Relaxed structures: Pb2CdSnSe4

Films of Pb2CdSnSe4 with (11-20) faces were cut to different thicknesses. Each has the bulk's composition, and bare surfaces. The in-plane lattice was held at the bulk's, and all atoms relaxed.

The (11-20) surface of Pb2CdSnSe4 (R3m), 4.2 Å film, relaxed in HSE06:
16
Lattice="14.0563 0.0024 0 -1.2943 7.2699 0 0 0 15.1075" pbc="T T F"
Pb 7.026 0.117 6.43
Se 12.102 1.311 6.512
Se 0.717 5.745 6.468
Sn 3.122 1.871 6.611
Pb 9.648 5.592 6.574
Se 8.242 2.837 6.784
Se 4.368 4.422 6.845
Cd -0.558 3.558 7.434
Cd -1.205 7.193 7.674
Se 5.015 0.787 8.263
Se 7.595 6.472 8.323
Pb 10.295 1.957 8.533
Sn 2.474 5.506 8.497
Se 1.364 2.11 8.64
Se 11.455 4.946 8.596
Pb 6.379 3.752 8.677

The (11-20) surface of Pb2CdSnSe4 (R3m), 4.2 Å film, relaxed in PBEsol:
16
Lattice="13.8854 0.0004 0 -1.2796 7.1874 0 0 0 15.1075" pbc="T T F"
Se 0.707 5.748 6.447
Pb 6.919 0.051 6.52
Se 11.978 1.337 6.471
Pb 9.517 5.554 6.618
Sn 3.092 1.733 6.651
Se 8.161 2.819 6.689
Se 4.32 4.357 6.718
Cd -0.572 3.558 7.426
Cd -1.212 7.152 7.682
Se 4.96 0.763 8.389
Se 7.521 6.413 8.419
Pb 10.157 1.96 8.49
Sn 2.452 5.327 8.456
Pb 6.279 3.645 8.587
Se 11.338 4.93 8.636
Se 1.347 2.155 8.66

The (11-20) surface of Pb2CdSnSe4 (R3m), 4.2 Å film, relaxed in r2SCAN:
16
Lattice="14.0816 0.0095 0 -1.293 7.2624 0 0 0 15.1075" pbc="T T F"
Pb 7.049 0.131 6.397
Se 12.122 1.313 6.515
Se 0.72 5.716 6.461
Sn 3.115 1.899 6.595
Pb 9.677 5.594 6.557
Se 8.255 2.837 6.804
Se 4.375 4.422 6.883
Cd -0.553 3.541 7.442
Cd -1.199 7.172 7.666
Se 5.022 0.791 8.224
Se 7.609 6.468 8.304
Sn 2.468 5.53 8.512
Pb 10.323 1.963 8.55
Se 1.367 2.085 8.646
Se 11.476 4.944 8.593
Pb 6.402 3.762 8.711

The (11-20) surface of Pb2CdSnSe4 (R3m), 6.3 Å film, relaxed in HSE06:
24
Lattice="14.0563 0.0024 0 -1.2943 7.2699 0 0 0 17.2151" pbc="T T F"
Se 8.29 2.752 6.389
Sn 3.418 2.158 6.485
Se 4.395 4.506 6.462
Pb 9.394 5.285 6.503
Pb 7.058 0.271 6.569
Se 12.544 1.159 6.592
Se 0.236 5.831 6.589
Cd -0.619 3.492 6.76
Se 5.13 0.882 8.608
Pb 10.551 1.867 8.608
Se 1.667 2.467 8.608
Pb 6.267 3.718 8.608
Se 11.153 4.798 8.608
Sn 2.147 5.326 8.608
Se 7.608 6.482 8.608
Cd -1.247 7.18 8.608
Cd -0.619 3.492 10.456
Pb 7.058 0.271 10.646
Se 12.544 1.159 10.623
Se 0.236 5.831 10.626
Sn 3.418 2.158 10.73
Pb 9.394 5.285 10.712
Se 8.29 2.752 10.826
Se 4.395 4.506 10.753

The (11-20) surface of Pb2CdSnSe4 (R3m), 6.3 Å film, relaxed in PBEsol:
24
Lattice="13.8854 0.0004 0 -1.2796 7.1874 0 0 0 17.2151" pbc="T T F"
Se 8.188 2.731 6.449
Sn 3.353 2.104 6.491
Se 4.303 4.497 6.526
Pb 9.341 5.29 6.518
Pb 6.935 0.233 6.57
Se 12.381 1.107 6.607
Se 0.266 5.788 6.594
Cd -0.612 3.452 6.841
Se 4.977 0.827 8.608
Pb 10.373 1.856 8.608
Se 1.581 2.437 8.608
Pb 6.234 3.648 8.608
Se 11.11 4.735 8.608
Sn 2.18 5.256 8.608
Se 7.515 6.393 8.608
Cd -1.2 7.104 8.608
Cd -0.612 3.452 10.374
Pb 6.935 0.233 10.645
Se 12.381 1.107 10.608
Se 0.266 5.788 10.621
Sn 3.353 2.104 10.724
Se 4.303 4.497 10.689
Pb 9.341 5.29 10.697
Se 8.188 2.731 10.767

The (11-20) surface of Pb2CdSnSe4 (R3m), 6.3 Å film, relaxed in r2SCAN:
24
Lattice="14.0816 0.0095 0 -1.293 7.2624 0 0 0 17.2151" pbc="T T F"
Se 8.304 2.766 6.402
Sn 3.415 2.137 6.478
Se 4.383 4.498 6.475
Pb 9.434 5.312 6.499
Pb 7.07 0.283 6.554
Se 12.564 1.158 6.589
Se 0.249 5.825 6.586
Cd -0.616 3.485 6.792
Se 5.131 0.875 8.608
Pb 10.563 1.871 8.608
Se 1.652 2.462 8.608
Pb 6.283 3.72 8.608
Se 11.197 4.798 8.608
Sn 2.168 5.317 8.608
Se 7.623 6.476 8.608
Cd -1.235 7.171 8.608
Cd -0.616 3.485 10.423
Se 12.564 1.158 10.626
Se 0.249 5.825 10.629
Pb 7.07 0.283 10.661
Sn 3.415 2.137 10.737
Se 4.383 4.498 10.74
Pb 9.434 5.312 10.716
Se 8.304 2.766 10.813

The (11-20) surface of Pb2CdSnSe4 (R3m), 8.4 Å film, relaxed in HSE06:
32
Lattice="14.0563 0.0024 0 -1.2943 7.2699 0 0 0 19.3226" pbc="T T F"
Se 0.633 5.77 6.115
Se 12.145 1.33 6.194
Pb 7.066 0.127 6.308
Sn 3.226 1.877 6.334
Se 8.253 2.854 6.434
Se 4.37 4.421 6.374
Pb 9.562 5.54 6.392
Cd -0.604 3.564 6.979
Cd -1.204 7.248 7.319
Se 5.033 0.776 8.128
Sn 2.438 5.336 8.124
Se 7.618 6.483 8.25
Pb 10.339 1.996 8.304
Se 1.379 2.231 8.274
Pb 6.312 3.665 8.338
Se 11.474 4.957 8.338
Pb 6.959 0.03 10.985
Se 12.122 1.322 10.984
Pb 9.692 5.631 11.019
Se 0.732 5.866 11.049
Se 8.265 2.848 11.073
Sn 3.085 1.701 11.199
Se 4.386 4.411 11.194
Cd -0.557 3.614 12.003
Cd -1.251 7.199 12.343
Se 5.017 0.786 12.949
Pb 10.209 1.905 12.93
Se 7.606 6.489 12.889
Pb 6.419 3.762 13.015
Sn 2.579 5.512 12.989
Se 11.498 4.965 13.129
Se 1.28 2.135 13.208

The (11-20) surface of Pb2CdSnSe4 (R3m), 8.4 Å film, relaxed in PBEsol:
32
Lattice="13.8854 0.0004 0 -1.2796 7.1874 0 0 0 19.3226" pbc="T T F"
Se 12.054 1.326 6.265
Se 0.629 5.779 6.271
Se 8.174 2.806 6.395
Se 4.318 4.353 6.422
Pb 6.926 0.061 6.469
Pb 9.458 5.466 6.499
Sn 3.156 1.809 6.559
Cd -0.609 3.564 7.078
Cd -1.211 7.184 7.521
Pb 10.193 1.98 8.332
Sn 2.422 5.228 8.279
Se 4.972 0.76 8.375
Pb 6.272 3.595 8.364
Se 7.544 6.406 8.385
Se 1.311 2.283 8.499
Se 11.352 4.902 8.482
Se 11.992 1.309 10.84
Se 0.671 5.877 10.824
Se 8.184 2.812 10.938
Se 4.332 4.353 10.947
Pb 6.912 0.002 10.958
Sn 3.062 1.634 11.043
Pb 9.553 5.574 10.991
Cd -0.572 3.59 11.801
Cd -1.249 7.158 12.245
Pb 10.098 1.872 12.823
Sn 2.516 5.402 12.763
Se 4.957 0.76 12.901
Pb 6.286 3.654 12.853
Se 7.534 6.4 12.928
Se 1.269 2.185 13.052
Se 11.414 4.92 13.057

The (11-20) surface of Pb2CdSnSe4 (R3m), 8.4 Å film, relaxed in r2SCAN:
32
Lattice="14.0816 0.0095 0 -1.293 7.2624 0 0 0 19.3226" pbc="T T F"
Se 0.618 5.757 6.165
Pb 7.096 0.144 6.28
Se 12.183 1.321 6.25
Sn 3.199 1.888 6.347
Se 8.256 2.868 6.434
Se 4.377 4.405 6.365
Pb 9.613 5.549 6.416
Cd -0.601 3.551 7.05
Cd -1.195 7.234 7.423
Se 5.044 0.772 8.101
Sn 2.466 5.347 8.139
Se 7.632 6.478 8.25
Pb 10.341 1.999 8.331
Se 1.38 2.23 8.342
Pb 6.315 3.672 8.345
Se 11.503 4.951 8.404
Se 12.15 1.319 10.919
Pb 6.961 0.04 10.977
Pb 9.695 5.63 10.991
Se 0.734 5.861 10.981
Se 8.278 2.847 11.073
Sn 3.112 1.716 11.183
Se 4.398 4.404 11.221
Cd -0.549 3.603 11.9
Cd -1.247 7.182 12.273
Pb 10.259 1.917 12.907
Se 7.609 6.499 12.889
Se 5.024 0.774 12.957
Pb 6.45 3.776 13.042
Sn 2.553 5.519 12.976
Se 11.536 4.952 13.072
Se 1.265 2.125 13.158

The (11-20) surface of Pb2CdSnSe4 (R3m), 10.5 Å film, relaxed in HSE06:
40
Lattice="14.0563 0.0024 0 -1.2943 7.2699 0 0 0 21.4301" pbc="T T F"
Pb 7.174 0.236 6.222
Se 8.348 2.836 6.216
Se 4.222 4.457 6.404
Pb 9.449 5.407 6.447
Sn 3.173 2.015 6.493
Se 0.418 5.808 6.49
Se 12.598 1.143 6.64
Cd -0.607 3.524 6.955
Se 5.158 0.809 8.089
Pb 6.347 3.647 8.338
Sn 2.433 5.346 8.319
Se 7.498 6.478 8.338
Cd -1.099 7.143 8.387
Pb 10.423 1.888 8.466
Se 11.246 4.769 8.497
Se 1.557 2.474 8.708
Pb 6.817 0.088 10.715
Se 12.326 1.377 10.715
Sn 3.399 2.009 10.715
Se 8.241 2.707 10.715
Cd 13.324 3.73 10.715
Se 4.532 4.464 10.715
Pb 9.434 5.309 10.715
Se 0.056 6.165 10.715
Se 1.557 2.474 12.722
Se 11.246 4.769 12.933
Pb 10.423 1.888 12.964
Cd -1.099 7.143 13.043
Pb 6.347 3.647 13.092
Sn 2.433 5.346 13.111
Se 7.498 6.478 13.092
Se 5.158 0.809 13.341
Cd -0.607 3.524 14.475
Se 12.598 1.143 14.79
Sn 3.173 2.015 14.937
Se 0.418 5.808 14.94
Se 4.222 4.457 15.027
Pb 9.449 5.407 14.983
Pb 7.174 0.236 15.208
Se 8.348 2.836 15.214

The (11-20) surface of Pb2CdSnSe4 (R3m), 10.5 Å film, relaxed in PBEsol:
40
Lattice="13.8854 0.0004 0 -1.2796 7.1874 0 0 0 21.4301" pbc="T T F"
Pb 7.027 0.181 6.324
Se 8.284 2.772 6.336
Se 4.178 4.422 6.451
Pb 9.412 5.364 6.54
Se 12.409 1.131 6.635
Sn 3.102 1.987 6.55
Se 0.387 5.818 6.56
Cd -0.607 3.51 7.006
Se 5.032 0.795 8.23
Pb 6.265 3.598 8.397
Sn 2.368 5.294 8.418
Se 7.434 6.398 8.4
Pb 10.28 1.868 8.494
Cd -1.139 7.112 8.474
Se 11.209 4.711 8.603
Se 1.443 2.469 8.737
Pb 6.791 0.082 10.715
Se 12.27 1.195 10.715
Sn 3.337 1.933 10.715
Se 8.146 2.688 10.715
Cd -0.628 3.596 10.715
Se 4.417 4.426 10.715
Pb 9.339 5.327 10.715
Se 0.199 6.057 10.715
Se 1.443 2.469 12.693
Se 11.209 4.711 12.827
Pb 10.28 1.868 12.936
Pb 6.265 3.598 13.033
Sn 2.368 5.294 13.012
Se 7.434 6.398 13.03
Cd -1.139 7.112 12.956
Se 5.032 0.795 13.201
Cd -0.607 3.51 14.424
Se 12.409 1.131 14.795
Sn 3.102 1.987 14.88
Pb 9.412 5.364 14.891
Se 0.387 5.818 14.87
Se 4.178 4.422 14.979
Pb 7.027 0.181 15.106
Se 8.284 2.772 15.094

The (11-20) surface of Pb2CdSnSe4 (R3m), 10.5 Å film, relaxed in r2SCAN:
40
Lattice="14.0816 0.0095 0 -1.293 7.2624 0 0 0 21.4301" pbc="T T F"
Pb 7.198 0.238 6.192
Se 8.393 2.834 6.233
Se 4.226 4.454 6.397
Sn 3.16 2.018 6.473
Pb 9.495 5.42 6.459
Se 0.403 5.815 6.512
Se 12.618 1.153 6.635
Cd -0.608 3.524 6.985
Se 5.159 0.808 8.049
Pb 6.357 3.647 8.334
Sn 2.437 5.361 8.317
Se 7.504 6.477 8.33
Cd -1.125 7.152 8.432
Pb 10.436 1.885 8.467
Se 11.281 4.769 8.528
Se 1.556 2.474 8.715
Pb 6.799 0.105 10.715
Se 12.383 1.327 10.715
Sn 3.407 1.998 10.715
Se 8.251 2.701 10.715
Cd 13.398 3.69 10.715
Se 4.547 4.451 10.715
Pb 9.444 5.327 10.715
Se 0.091 6.133 10.715
Se 1.556 2.474 12.715
Se 11.281 4.769 12.902
Pb 10.436 1.885 12.963
Cd -1.125 7.152 12.998
Pb 6.357 3.647 13.096
Sn 2.437 5.361 13.113
Se 7.504 6.477 13.1
Se 5.159 0.808 13.382
Cd -0.608 3.524 14.445
Se 12.618 1.153 14.795
Se 0.403 5.815 14.918
Sn 3.16 2.018 14.957
Se 4.226 4.454 15.033
Pb 9.495 5.42 14.971
Pb 7.198 0.238 15.238
Se 8.393 2.834 15.197
